Relaxed structures: TaS2H

In TaS2H, every Ta atom was replaced by V, Nb or Sb. Each began in the structure of TaS2H, and the atoms and the lattice relaxed within its symmetry.

TaS2H (R3m), relaxed in r2SCAN+D3(BJ):
{"group": "R3m", "cell": {"a": 3.322, "c": 18.863}, "sites": [["H", "3a", 0, 0, 0.6668], ["S", "3a", 0, 0, 0.2472], ["S", "3a", 0, 0, 0.4194], ["Ta", "3a", 0, 0, 0.9999]]}

TaS2H (R3m), relaxed in rVV10:
{"group": "R3m", "cell": {"a": 3.37, "c": 18.92}, "sites": [["H", "3a", 0, 0, 0.6668], ["S", "3a", 0, 0, 0.2462], ["S", "3a", 0, 0, 0.4205], ["Ta", "3a", 0, 0, 0.9999]]}

TaS2H (R3m), relaxed in HSE06+D3(BJ):
{"group": "R3m", "cell": {"a": 3.287, "c": 18.097}, "sites": [["H", "3a", 0, 0, 0.3331], ["S", "3a", 0, 0, 0.5774], ["S", "3a", 0, 0, 0.7561], ["Ta", "3a", 0, 0, 0.0002]]}

VS2H (R3m), relaxed in rVV10:
{"group": "R3m", "cell": {"a": 3.173, "c": 18.712}, "sites": [["H", "3a", 0, 0, 0.3331], ["S", "3a", 0, 0, 0.5819], ["S", "3a", 0, 0, 0.7516], ["V", "3a", 0, 0, 0.0001]]}

VS2H (R3m), relaxed in HSE06+D3(BJ):
{"group": "R3m", "cell": {"a": 3.069, "c": 17.83}, "sites": [["H", "3a", 0, 0, 0.333], ["S", "3a", 0, 0, 0.5801], ["S", "3a", 0, 0, 0.7534], ["V", "3a", 0, 0, 0.0002]]}

NbS2H (R3m), relaxed in rVV10:
{"group": "R3m", "cell": {"a": 3.37, "c": 18.863}, "sites": [["H", "3a", 0, 0, 0.6668], ["Nb", "3a", 0, 0, 0.9999], ["S", "3a", 0, 0, 0.2455], ["S", "3a", 0, 0, 0.4211]]}

NbS2H (R3m), relaxed in HSE06+D3(BJ):
{"group": "R3m", "cell": {"a": 3.278, "c": 18.043}, "sites": [["H", "3a", 0, 0, 0.667], ["Nb", "3a", 0, 0, 0.9998], ["S", "3a", 0, 0, 0.2435], ["S", "3a", 0, 0, 0.423]]}

SbS2H (R3m), unstable to distortion according to a learned potential, relaxed in rVV10:
{"group": "R3m", "cell": {"a": 3.827, "c": 16.223}, "sites": [["H", "3a", 0, 0, 0.6641], ["S", "3a", 0, 0, 0.2261], ["S", "3a", 0, 0, 0.4447], ["Sb", "3a", 0, 0, 0.9983]]}

SbS2H (R3m), unstable to distortion according to a learned potential, relaxed in HSE06+D3(BJ):
{"group": "R3m", "cell": {"a": 3.648, "c": 15.585}, "sites": [["H", "3a", 0, 0, 0.3348], ["S", "3a", 0, 0, 0.5573], ["S", "3a", 0, 0, 0.7728], ["Sb", "3a", 0, 0, 0.0017]]}

VS2H (R3m), held on the lattice of TaS2H, relaxed in r2SCAN+D3(BJ):
{"group": "R3m", "cell": {"a": 3.322, "c": 18.863}, "sites": [["H", "3a", 0, 0, 0.3333], ["S", "3a", 0, 0, 0.5861], ["S", "3a", 0, 0, 0.7473], ["V", "3a", 0, 0, 0.0001]]}

VS2H (R3m), held on the lattice of TaS2H, relaxed in rVV10:
{"group": "R3m", "cell": {"a": 3.37, "c": 18.919}, "sites": [["H", "3a", 0, 0, 0.3333], ["S", "3a", 0, 0, 0.5848], ["S", "3a", 0, 0, 0.7485], ["V", "3a", 0, 0, 0.0001]]}

VS2H (R3m), held on the lattice of TaS2H, relaxed in HSE06+D3(BJ):
{"group": "R3m", "cell": {"a": 3.287, "c": 18.098}, "sites": [["H", "3a", 0, 0, 0.6668], ["S", "3a", 0, 0, 0.2504], ["S", "3a", 0, 0, 0.4162], ["V", "3a", 0, 0, 0.9999]]}
